Tetragonal InGaSeTe from first principles

This crystal was built from InGaSeTe (Fmmm; itself made from InGaTe2 by substitution) by rearranging the Se and Te atoms into a pattern of space group P4/mbm.

Method
GPAW relaxed the cell in PBE, with GPAW's PBE PAW data sets, plane waves to 550 eV, Gaussian smearing of 0.1 eV. A copy was also relaxed with the machine-learned potential MACE-MPA-0.

Computing times, on virtual CPUs of a shared server
Method | k-points | One run
PBE (GPAW) | 5×4×4 | 3 min on 6 CPUs
MACE-MPA-0 | n/a | under 1 s on 1 CPU
One run is the wall time to compute the 16-atom cell from scratch, at fixed geometry with those k-points, plus any analysis of its bands, orbitals and charges, which differs between methods.

A machine-learned potential finds that this structure, once disturbed, distorts and gains at least 7 meV per atom. The density of states is a broadened average over interpolated bands, and can be 20% or more from the value at the Fermi level itself.

Structure
{"space_group": "P4/mbm (No. 127)", "abc_angstrom": [8.367, 8.367, 6.617], "angles": [90, 90, 90], "sites": [["Ga", "4f", 0, 0.5, 0.26], ["Se", "4h", 0.16, 0.34, 0.5], ["Te", "4g", 0.3265, 0.1735, 0], ["In", "4e", 0, 0, 0.2596]]}

Properties
Property | Method and value
Formation energy (eV/atom) | PBE gives −0.394, MACE-MPA-0 gives −0.418
Volume per atom (Å³) | PBE gives 28.96, MACE-MPA-0 gives 29.35
Density of states within 0.4 eV of E_F (states/eV per atom) | PBE gives 0.07

It has no band gap in PBE.

Stability
At 0 K, MACE-MPA-0 finds it unstable, with imaginary vibration at the zone centre (down to 38i cm⁻¹).